Relaxed structures: CuAl5

In CuAl5 at 1.5 GPa, every Cu atom was replaced by Ni or Ag. Each began in the structure of CuAl5, and the atoms and the lattice relaxed at 1.5 GPa within its symmetry.

CuAl5 (Pmmn), at 1.5 GPa, relaxed in PBEsol (VASP):
{"group": "Pmmn", "origin": 2, "cell": {"a": 2.839, "b": 13.812, "c": 4.625}, "sites": [["Al", "2b", 0.25, 0.75, 0.5226], ["Al", "4e", 0.25, 0.0823, 0.6064], ["Al", "4e", 0.25, 0.5938, 0.8999], ["Cu", "2a", 0.25, 0.25, 0.9592]]}

NiAl5 (Immm), at 1.5 GPa, relaxed in PBEsol (VASP):
{"group": "Immm", "cell": {"a": 2.76, "b": 4.113, "c": 15.881}, "sites": [["Al", "2b", 0, 0.5, 0.5], ["Al", "4i", 0, 0, 0.2019], ["Al", "4i", 0, 0, 0.3738], ["Ni", "2d", 0, 0.5, 0]]}

NiAl5 (Immm), at 1.5 GPa, relaxed in r2SCAN (VASP):
{"group": "Immm", "cell": {"a": 2.744, "b": 4.103, "c": 15.883}, "sites": [["Al", "2b", 0, 0.5, 0.5], ["Al", "4i", 0, 0, 0.2029], ["Al", "4i", 0, 0, 0.3735], ["Ni", "2d", 0, 0.5, 0]]}

AgAl5 (Pmmn), at 1.5 GPa, relaxed in PBEsol (VASP):
{"group": "Pmmn", "origin": 2, "cell": {"a": 2.889, "b": 14.272, "c": 4.71}, "sites": [["Ag", "2a", 0.25, 0.25, 0.953], ["Al", "2b", 0.25, 0.75, 0.5432], ["Al", "4e", 0.25, 0.0837, 0.6001], ["Al", "4e", 0.25, 0.5838, 0.8984]]}

AgAl5 (Pmmn), at 1.5 GPa, relaxed in r2SCAN (VASP):
{"group": "Pmmn", "origin": 2, "cell": {"a": 2.878, "b": 14.174, "c": 4.718}, "sites": [["Ag", "2a", 0.25, 0.25, 0.9433], ["Al", "2b", 0.25, 0.75, 0.5535], ["Al", "4e", 0.25, 0.0834, 0.5944], ["Al", "4e", 0.25, 0.5824, 0.903]]}
